Relaxed structures: PtPdTe2S2

In PtPdTe2S2, one Te atom in 8 (3-fold site) was replaced by Cl or Br. All runs used one cell of 24 atoms, in which the atoms and the lattice relaxed.

Cl substituting for Te (3-fold site) in PtPdTe2S2 (Pm), 1 in 8, relaxed in PBE+D3(BJ) (VASP):
24
Lattice="-4.6693 0 6.6133 4.7954 0 6.7044 -4.7324 7.6023 -0.0455" pbc="T T T"
S -3.578 5.702 1.205
Te -1.386 3.799 2.222
Te -1.421 0.007 2.325
Pt 0.087 1.914 3.328
Pt -4.651 5.702 3.306
S 1.356 0.032 4.317
S -3.376 3.769 4.271
Cl -5.81 5.702 5.454
Te -1.236 1.922 5.596
Te -1.257 5.702 5.568
Pd -4.53 3.797 6.628
Pd -9.281 7.575 6.622
Pd 0.202 0.004 6.674
Pd 0.184 3.829 6.713
S -3.497 1.915 7.73
S -3.412 5.702 7.746
S 1.236 1.887 7.775
Te -1.323 0.002 8.881
Te -1.358 3.794 8.984
Pt -4.571 5.702 9.915
Pt 0.15 1.887 9.987
S -3.314 3.802 10.882
S -3.314 7.601 10.882
Te -1.173 1.879 12.255

Br substituting for Te (3-fold site) in PtPdTe2S2 (Pm), 1 in 8, relaxed in PBE+D3(BJ) (VASP) (doubtful):
24
Lattice="-4.6491 0 6.6735 4.7992 0 6.7822 -4.7241 7.6094 -0.0543" pbc="T T T"
S -3.566 5.707 1.182
Te -1.422 0.006 2.337
Te -1.401 3.802 2.299
Pt -4.636 5.707 3.297
Pt 0.09 1.91 3.357
S -3.344 3.779 4.239
S 1.38 0.026 4.294
Br -5.856 5.707 5.556
Te -1.223 5.707 5.635
Te -1.197 1.917 5.655
Pd -4.502 3.796 6.72
Pd -9.245 7.587 6.675
Pd 0.222 0.009 6.775
Pd 0.203 3.827 6.783
S -3.486 1.923 7.808
S -3.4 5.707 7.85
S 1.239 1.882 7.862
Te -1.326 0.002 9.027
Te -1.347 3.799 9.065
Pt -4.553 5.707 10.021
Pt 0.165 1.895 10.085
S 1.443 0.003 11.01
S -3.281 3.802 10.956
Te -1.122 1.887 12.382
